Relaxed structures: Li8WO6

Biaxial strain was applied to Li8WO6 in the (0001) plane. Positive strain is tensile. Indices refer to the conventional cell of the ordered crystal (R-3). The atoms and the rest of the lattice relaxed, so that the only stress is the imposed one.

Li8WO6 (R-3), -3% biaxial strain in the (0001) plane, relaxed in PBEsol (VASP):
{"group": "R-3", "cell": {"a": 5.209, "c": 15.646}, "sites": [["Li", "6c", 0, 0, 0.3382], ["Li", "18f", 0.0116, 0.3667, 0.8807], ["O", "18f", 0.0066, 0.3153, 0.0796], ["W", "3a", 0, 0, 0]]}

Li8WO6 (R-3), -1.5% biaxial strain in the (0001) plane, relaxed in PBEsol (VASP):
{"group": "R-3", "cell": {"a": 5.289, "c": 15.468}, "sites": [["Li", "6c", 0, 0, 0.3393], ["Li", "18f", 0.0132, 0.3689, 0.8809], ["O", "18f", 0.0076, 0.3139, 0.0799], ["W", "3a", 0, 0, 0]]}

Li8WO6 (R-3), +1.5% biaxial strain in the (0001) plane, relaxed in PBEsol (VASP):
{"group": "R-3", "cell": {"a": 5.451, "c": 15.13}, "sites": [["Li", "6c", 0, 0, 0.342], ["Li", "18f", 0.0163, 0.6436, 0.8813], ["O", "18f", 0.0096, 0.698, 0.0801], ["W", "3a", 0, 0, 0]]}

Li8WO6 (R-3), +3% biaxial strain in the (0001) plane, relaxed in PBEsol (VASP):
{"group": "R-3", "cell": {"a": 5.531, "c": 14.956}, "sites": [["Li", "6c", 0, 0, 0.3435], ["Li", "18f", 0.018, 0.3744, 0.8816], ["O", "18f", 0.0107, 0.3106, 0.0801], ["W", "3a", 0, 0, 0]]}

Li8WO6 (R-3), +3% biaxial strain in the (0001) plane, other dimensions held, relaxed in PBEsol (VASP):
{"group": "R-3", "cell": {"a": 5.531, "c": 15.3}, "sites": [["Li", "6c", 0, 0, 0.3437], ["Li", "18f", 0.0179, 0.3741, 0.8819], ["O", "18f", 0.0109, 0.3093, 0.0798], ["W", "3a", 0, 0, 0]]}
